Relaxed structures: LaYGa2Al2

In LaYGa2Al2, every Al atom was replaced by Si, Zn or Ge. Each began in the structure of LaYGa2Al2, and the atoms and the lattice relaxed within its symmetry.

LaYGa2Si2 (P-3m1), held on the lattice of LaYGa2Al2, relaxed in PBEsol:
{"group": "P-3m1", "cell": {"a": 4.293, "c": 8.346}, "sites": [["Ga", "2d", "1/3", "2/3", 0.2492], ["La", "1a", 0, 0, 0], ["Si", "2d", "1/3", "2/3", 0.7284], ["Y", "1b", 0, 0, 0.5]]}
